Computed properties of CaY2Zn2Au (I4mm)

CaY2Zn2Au was derived from CaY2Au3 (P4/mmm) by replacing 66.7% of the Au by Pt in an ordered pattern, then replacing Pt by Zn.

Method
We optimised the atoms and lattice with plane-wave r2SCAN, keeping the symmetry. For comparison we relaxed it with the hybrid HSE06, PBEsol and the machine-learned potential MACE-MPA-0.

Computing times, on virtual CPUs of a shared AMD EPYC server
Method | k-points | One run
r2SCAN | 6×6×6 | 2 min on 1 CPU
PBEsol | 6×6×6 | 50 s on 1 CPU
r2SCAN+D3(BJ)-ATM | 6×6×6 | 99 s on 4 CPUs
HSE06 | 6×6×6 | 59 s on 12 CPUs
MACE-MPA-0 | n/a | under 1 s on 1 CPU
One run is the wall time to compute the 12-atom cell from scratch, at fixed geometry with those k-points, plus any analysis of its bands, orbitals and charges, which differs between methods.

HSE06 tends to make a metal's bands too wide and its moments too large, so a GGA is often nearer to measurement. The density of states is a broadened average over interpolated bands, and can be 20% or more from the value at the Fermi level itself.

Structure
The crystal is tetragonal, I4mm (No. 107), with a = 5.087 Å, c = 21.531 Å. Its sites are Ca 4b (0, 1/2, 0.0002); Y 4b (0, 1/2, 0.1674), 4b (0, 1/2, 0.3329); Au 2a (0, 0, 0.2512), 2a (0, 0, 0.9067); Zn 2a (0, 0, 0.7481), 2a (0, 0, 0.0897), 2a (0, 0, 0.5890), 2a (0, 0, 0.4144).

Stability
At 0 K, r2SCAN finds no imaginary vibration at the zone centre.

Properties
Formation energy (eV/atom): r2SCAN gives −0.529, HSE06 gives −0.499, PBEsol gives −0.483, MACE-MPA-0 gives −0.499
Volume per atom (Å³): r2SCAN gives 23.22, HSE06 gives 23.76, PBEsol gives 22.49, MACE-MPA-0 gives 23.65
Bulk modulus (GPa): PBEsol gives 61, MACE-MPA-0 gives 49
Density of states within 0.4 eV of E_F (states/eV per atom): r2SCAN gives 0.62, HSE06 gives 0.55, PBEsol gives 0.70
Shear modulus (GPa): PBEsol gives 31, MACE-MPA-0 gives 28
Debye temperature from elasticity (K): PBEsol gives 253, MACE-MPA-0 gives 240
Highest phonon at Γ (cm⁻¹): r2SCAN gives 200, PBEsol gives 199, MACE-MPA-0 gives 177

It has no band gap in r2SCAN. It has none in HSE06 either.